Monoclinic Mo3S2Se3Te from first principles

The starting structure is that of MoSe2 (R3m), with 1/6 of the Se replaced by Te and 1/3 of the Se replaced by S in one ordered arrangement.

r2SCAN+D3(BJ): meta-GGA DFT, gave the structure
HSE06+D3(BJ): hybrid DFT, at the r2SCAN+D3(BJ) geometry
rVV10: plane-wave DFT, relaxed for itself
PET-OMAD-S+D3(BJ): machine-learned potential, relaxed for itself

Computing times, on virtual CPUs of a shared AMD EPYC server
Method | k-points | One run
r2SCAN+D3(BJ) | 8×4×8 | 2.9 min on 1 CPU
rVV10 | 8×4×8 | 1.7 min on 1 CPU
r2SCAN+D3(BJ)-ATM+SOC | 8×4×8 | 91 s on 4 CPUs
HSE06+D3(BJ) | 5×3×5 | 1.8 min on 2 CPUs
HISS | 5×3×5 | 1.9 min on 2 CPUs
PET-OMAD-S+D3(BJ) | n/a | under 1 s on 1 CPU
One run is the wall time to compute the 9-atom cell from scratch, at fixed geometry with those k-points, plus any analysis of its bands, orbitals and charges, which differs between methods. Semilocal runs correct the energies, forces and stresses of HSE06+D3(BJ) and HISS for a coarse k-mesh, and a single run's time leaves them out.

Spin-orbit coupling is left out of the properties listed below, though the crystal holds Te. The formation energy's elemental references include the S8 molecule. The HSE06+D3(BJ) k-mesh is coarse, which can put its gap about 0.05 eV off.

Monoclinic, Cm (No. 8), with a = 17.082 Å, b = 3.297 Å, c = 6.787 Å, β = 106.1°
S 2a (0.0866, 0, 0.766), 2a (0.7501, 0, 0.761)
Se 2a (0.8067, 0, 0.248), 2a (0.4693, 0, 0.240), 2a (0.4150, 0, 0.732)
Mo 2a (0.2228, 0, 0.993), 2a (0.8861, 0, 0.986), 2a (0.5545, 0, 0.991)
Te 2a (0.1425, 0, 0.285)

At 0 K, rVV10 finds no imaginary vibration at the zone centre.

Property | r2SCAN+D3(BJ) | HSE06+D3(BJ) | rVV10 | PET-OMAD-S+D3(BJ)
Band gap (eV) | 0.89 | 1.27 | 0.71 | n/a
Formation energy (eV/atom) | −0.764 | n/a | −0.635 | −0.746
Volume per atom (Å³) | 20.41 | n/a | 21.21 | 18.50
Bulk modulus (GPa) | n/a | n/a | 50 | 73
Harmonic-mean hole mass (m_e) | 0.93 | 0.85 | 0.98 | n/a
Shear modulus (GPa) | n/a | n/a | 30 | 48
Highest TO phonon at Γ (cm⁻¹) | n/a | n/a | 390 | 416

In r2SCAN+D3(BJ) the gap is indirect; the valence edge is mainly Mo d.